Relaxed structures: Sr3Ca3SnS8

In Sr3Ca3SnS8, every Sn atom was replaced by Si, Ge or Pb. Each began in the structure of Sr3Ca3SnS8, and the atoms and the lattice relaxed within its symmetry.

Sr3Ca3SnS8 (R-3m), relaxed in r2SCAN+rVV10 (our DFT code):
{"group": "R-3m", "cell": {"a": 8.135, "c": 20.4}, "sites": [["Ca", "9e", 0, 0.5, 0], ["S", "6c", 0, 0, 0.2546], ["S", "18h", 0.0267, 0.5133, 0.7388], ["Sn", "3a", 0, 0, 0], ["Sr", "9d", 0, 0.5, 0.5]]}

Sr3Ca3SiS8 (R-3m), relaxed in PBEsol (our DFT code):
{"group": "R-3m", "cell": {"a": 8.0, "c": 20.153}, "sites": [["Ca", "9e", 0, 0.5, 0], ["S", "6c", 0, 0, 0.2547], ["S", "18h", 0.05, 0.525, 0.7335], ["Si", "3a", 0, 0, 0], ["Sr", "9d", 0, 0.5, 0.5]]}

Sr3Ca3SiS8 (R-3m), relaxed in r2SCAN+rVV10 (our DFT code):
{"group": "R-3m", "cell": {"a": 8.046, "c": 20.282}, "sites": [["Ca", "9e", 0, 0.5, 0], ["S", "6c", 0, 0, 0.2547], ["S", "18h", 0.0492, 0.5246, 0.7337], ["Si", "3a", 0, 0, 0], ["Sr", "9d", 0, 0.5, 0.5]]}

Sr3Ca3SiS8 (R-3m), relaxed in rev-vdW-DF2 (CP2K):
{"group": "R-3m", "cell": {"a": 8.088, "c": 20.366}, "sites": [["Ca", "9e", 0, 0.5, 0], ["S", "6c", 0, 0, 0.2548], ["S", "18h", 0.0479, 0.524, 0.7338], ["Si", "3a", 0, 0, 0], ["Sr", "9d", 0, 0.5, 0.5]]}

Sr3Ca3GeS8 (R-3m), relaxed in PBEsol (our DFT code):
{"group": "R-3m", "cell": {"a": 8.04, "c": 20.206}, "sites": [["Ca", "9e", 0, 0.5, 0], ["Ge", "3a", 0, 0, 0], ["S", "6c", 0, 0, 0.2546], ["S", "18h", 0.04, 0.52, 0.7357], ["Sr", "9d", 0, 0.5, 0.5]]}

Sr3Ca3GeS8 (R-3m), relaxed in r2SCAN+rVV10 (our DFT code):
{"group": "R-3m", "cell": {"a": 8.085, "c": 20.333}, "sites": [["Ca", "9e", 0, 0.5, 0], ["Ge", "3a", 0, 0, 0], ["S", "6c", 0, 0, 0.2546], ["S", "18h", 0.0398, 0.5199, 0.7357], ["Sr", "9d", 0, 0.5, 0.5]]}

Sr3Ca3GeS8 (R-3m), relaxed in rev-vdW-DF2 (CP2K):
{"group": "R-3m", "cell": {"a": 8.135, "c": 20.427}, "sites": [["Ca", "9e", 0, 0.5, 0], ["Ge", "3a", 0, 0, 0], ["S", "6c", 0, 0, 0.2547], ["S", "18h", 0.0362, 0.5181, 0.7364], ["Sr", "9d", 0, 0.5, 0.5]]}

Sr3Ca3PbS8 (R-3m), relaxed in PBEsol (our DFT code):
{"group": "R-3m", "cell": {"a": 8.124, "c": 20.308}, "sites": [["Ca", "9e", 0, 0.5, 0], ["Pb", "3a", 0, 0, 0], ["S", "6c", 0, 0, 0.2544], ["S", "18h", 0.0156, 0.5078, 0.7413], ["Sr", "9d", 0, 0.5, 0.5]]}

Sr3Ca3PbS8 (R-3m), relaxed in r2SCAN+rVV10 (our DFT code):
{"group": "R-3m", "cell": {"a": 8.172, "c": 20.439}, "sites": [["Ca", "9e", 0, 0.5, 0], ["Pb", "3a", 0, 0, 0], ["S", "6c", 0, 0, 0.2544], ["S", "18h", 0.0162, 0.5081, 0.7411], ["Sr", "9d", 0, 0.5, 0.5]]}

Sr3Ca3PbS8 (R-3m), relaxed in rev-vdW-DF2 (CP2K):
{"group": "R-3m", "cell": {"a": 8.221, "c": 20.548}, "sites": [["Ca", "9e", 0, 0.5, 0], ["Pb", "3a", 0, 0, 0], ["S", "6c", 0, 0, 0.2544], ["S", "18h", 0.0122, 0.5061, 0.7419], ["Sr", "9d", 0, 0.5, 0.5]]}
